NbVRh4Sn2 (Cmmm)

NbVRh4Sn2 was derived from VRh2Sn (I4/mmm) by replacing 50% of the V by Nb in an ordered pattern.

Method
Our DFT code relaxed the cell in r2SCAN, with our DFT code's soft PAW datasets, plane waves to 500 eV, Gaussian smearing of 0.1 eV. A copy was also relaxed with the hybrid HSE06 (our DFT code) and PBEsol (our DFT code).

Computing times, on virtual CPUs of a shared AMD EPYC server
Method | k-points | One run
r2SCAN (our DFT code) | 8×8×7 | 2.6 min on 1 CPU
PBEsol (our DFT code) | 8×8×7 | 90 s on 1 CPU
rSCAN (VASP) | 8×8×7 | not given
r2SCAN+SOC (VASP) | 8×8×7 | not given
HSE06 (our DFT code) | 7×7×6 | 80 s on 12 CPUs
RPA@PBEsol (VASP) | n/a | not given
PBEsol+DMFT (w2dynamics) | 8×8×6 | not given
One run is the wall time to compute the 8-atom cell from scratch, at fixed geometry with those k-points, plus any analysis of its bands, orbitals and charges, which differs between methods. The RPA's time for a cell covers about twenty starts of its program, on the primitive cell and several k-meshes, which count as one run. DMFT's k-points and times are for primitive cells, which can have fewer atoms, and one run covers its bands and all the iterations of its loop.

r2SCAN tends to overstate a metal's moments. HSE06 tends to make a metal's bands too wide and its moments too large, so a GGA is often nearer to measurement. The density of states is a broadened average over interpolated bands, and can be 20% or more from the value at the Fermi level itself. Bulk NbVRh4Sn2 was computed with parallel spins. At its relaxed geometry under PBEsol, the lower of two antiparallel starts ends about 15 meV per magnetic atom lower, so the moment, gap and stability given are not the ground state's. That test may not hold for r2SCAN, which finds much larger moments.

Structure
The crystal is orthorhombic (Cmmm). Its primitive cell in POSCAR format:
NbVRh4Sn2
1.0
-2.0611 2.0611 -3.7066
2.0611 -2.0611 -3.7066
-4.1135 -4.1135 0
Nb V Rh Sn
1 1 4 2
Direct
0 0 0
0.5 0.5 0.5
0 0.5 0.7509
0.5 0 0.2491
0.5 0 0.7509
0 0.5 0.2491
0.5 0.5 0
0 0 0.5

Properties
Property | r2SCAN | HSE06 | PBEsol
Formation energy (eV/atom) | −0.516 | −0.761 | −0.457
Spin moment per atom (μB) | 0.28 | 0.27 | 0.22
Volume per atom (Å³) | 15.71 | 15.57 | 15.37
Bulk modulus (GPa) | n/a | 210 | 215
Density of states within 0.4 eV of E_F (states/eV per atom) | 0.47 | 0.28 | 0.71
Shear modulus (GPa) | n/a | 96 | 82

It has no band gap in r2SCAN. It has none in HSE06 either. Dynamical mean-field theory (PBEsol+DMFT in w2dynamics; U = 3 eV and J = 0.48 eV on Nb d; U = 4.5 eV and J = 0.67 eV on Rh d; U = 4.9 eV and J = 0.64 eV on V d) describes the paramagnet at 600 K. Such results depend on U and J. The paramagnet is a bad metal, in which d electrons of V scatter too strongly to form quasiparticles, so it has no mass enhancement. It has unscreened d moments of up to 2.1 μB.

Stability
At 0 K, r2SCAN finds no imaginary vibration at the zone centre. Its r2SCAN energy of mixing from VRh2Sn and NbRh2Sn in the I4/mmm structure is −22 meV/atom. The RPA's numerical error is about 5 meV per atom in a crystal with a clear gap and 15 in one without (40 in a magnetic metal), or at times three times that, so it doesn't resolve smaller differences. In RPA@PBEsol (VASP), at the r2SCAN geometry and so with some strain energy, this crystal's formation energy from the elements is −0.528 eV/atom, and its energy of mixing from VRh2Sn and NbRh2Sn in the I4/mmm structure is −5.4 meV/atom.